Relaxed structures: La8Zn

The outermost plane of La on both faces of a (110) film of La8Zn was replaced by Ce, Nd or Sm. The film has 9 atoms in its cell. They relaxed, at the in-plane lattice that an earlier step gave it.

A (110) film of La8Zn, about 8 Å thick ({100} on the underlying cubic axes), relaxed in PBEsol:
9
Lattice="4.9474 0 0 -2.4737 7.5319 0 0 0 17.9848" pbc="T T F"
La 2.474 2.36 6.748
La 0 5.172 6.748
La 0 0 6.881
Zn 2.474 0 8.992
La 0 2.691 8.992
La 2.474 4.84 8.992
La 0 0 11.103
La 2.474 2.36 11.237
La 0 5.172 11.237

A (110) film of La8Zn, about 8 Å thick ({100} on the underlying cubic axes), with Ce for the outermost La, spin-polarized, relaxed in PBEsol:
9
Lattice="4.9474 0 0 -2.4737 7.5319 0 0 0 17.4878" pbc="T T F"
Ce 2.474 2.143 6.613
Ce 0 5.389 6.613
Ce 0 0 6.843
Zn 2.474 0 8.744
La 0 2.722 8.744
La 2.474 4.81 8.744
Ce 0 0 10.644
Ce 2.474 2.143 10.874
Ce 0 5.389 10.874

A (110) film of La8Zn, about 8 Å thick ({100} on the underlying cubic axes), with Sm for the outermost La, spin-polarized, relaxed in PBEsol:
9
Lattice="4.9474 0 0 -2.4737 7.5319 0 0 0 17.4878" pbc="T T F"
Sm 2.474 2.304 6.341
Sm 0 5.228 6.341
Sm 0 0 6.707
Zn 2.474 0 8.744
La 0 2.608 8.744
La 2.474 4.924 8.744
Sm 0 0 10.78
Sm 2.474 2.304 11.147
Sm 0 5.228 11.147
